Magnetic moments of LiFe6Si4 (R-3m)

The starting structure is that of LiFe6Ge4 (R-3m), with Ge replaced by Si.

Method
VASP relaxed the atoms and the lattice in PBE, with PBE PAW potentials (Li_sv, Si, Fe_pv), a 520 eV cutoff, Gaussian smearing of 0.1 eV and 6×6×6 k-points along the computed cell's own vectors. The spins are collinear and spin–orbit coupling is left out, so no moment has an orbital part. An atom's moment is the part within a sphere round it, so the atoms' moments needn't add up to the cell's. In a test, such moments on V to Ni lay typically 0.2 to 0.4 μB from measured ordered moments. In a test, a search of spin orders like the one below ended with antiparallel spins for three in four known antiferromagnets, and with parallel ones for seven in eight ferromagnets.

Computing times, on virtual CPUs of a shared Intel Xeon server
Method | k-points | Work | Runs | Total CPU time
PBE (VASP) | 6×6×6 | 1 cell of 22 atoms, relaxed | 8 | 7.6 h
A total includes any relaxation, mostly from another method's geometry, and further runs for band edges, spin states, other properties or references, whose cells and meshes can differ.

The PBE formation energy is against the pure elements, each relaxed by the same method, and has no fitted corrections. In a test on known compounds, such values lay typically 0.05 eV per atom from measured enthalpies, and over 0.18 in one case of ten. It doesn't show whether the crystal is stable against other compounds.

Results
Net spin moment of the 22-atom cell: PBE gives 0.00 μB
Formation energy: PBE gives −0.367 eV/atom
Volume: PBE gives 11.90 Å³ per atom

In PBE the state given has antiparallel spins that cancel, and no gap or one of under 0.1 eV. Its spins started with sizes of 3 μB on Fe. The cell was doubled to hold this order. The crystal was first relaxed from a start with parallel spins, and two other patterns of signs were then tried at that geometry. The lower lay 15 meV per atom of Fe below the first state, so it was relaxed in its turn and is the one given. The first had parallel spins, with a net moment of 17.92 μB for this cell. An order that wasn't tried may lie lower. The relaxation kept the symmetry of the atoms and their starting spins. Any distortions of under 0.02 Å were then averaged out.

Structure
The crystal is trigonal (R-3m). Its 22-atom cell in JSON:
{"lattice_angstrom": [[-2.4377, 4.2222, 0.0], [2.4377, 4.2222, 0.0], [-2.4377, 1.4074, -12.7149]], "species": ["Li", "Li", "Si", "Si", "Si", "Si", "Si", "Si", "Si", "Si", "Fe", "Fe", "Fe", "Fe", "Fe", "Fe", "Fe", "Fe", "Fe", "Fe", "Fe", "Fe"], "fractional": [[0.0, 0.0, 0.0], [0.0, 0.5, 0.5], [0.8708, 0.5646, 0.6938], [0.6678, 0.6661, 0.9982], [0.3322, 0.8339, 0.5018], [0.1292, 0.9354, 0.8062], [0.8708, 0.0646, 0.1938], [0.6678, 0.1661, 0.4982], [0.3322, 0.3339, 0.0018], [0.1292, 0.4354, 0.3062], [0.1073, 0.4463, 0.8474], [0.4011, 0.0537, 0.6526], [0.4011, 0.5452, 0.6526], [0.8927, 0.0537, 0.6526], [0.5989, 0.9548, 0.8474], [0.5989, 0.4463, 0.8474], [0.1073, 0.9463, 0.3474], [0.4011, 0.5537, 0.1526], [0.4011, 0.0452, 0.1526], [0.8927, 0.5537, 0.1526], [0.5989, 0.4548, 0.3474], [0.5989, 0.9463, 0.3474]]}

Spin moments in μB, in the same order of atoms:
PBE: 0.00 0.00 −0.08 −0.01 −0.01 −0.08 0.08 0.01 0.01 0.08 1.80 1.80 1.80 1.80 1.80 1.80 −1.80 −1.80 −1.80 −1.80 −1.80 −1.80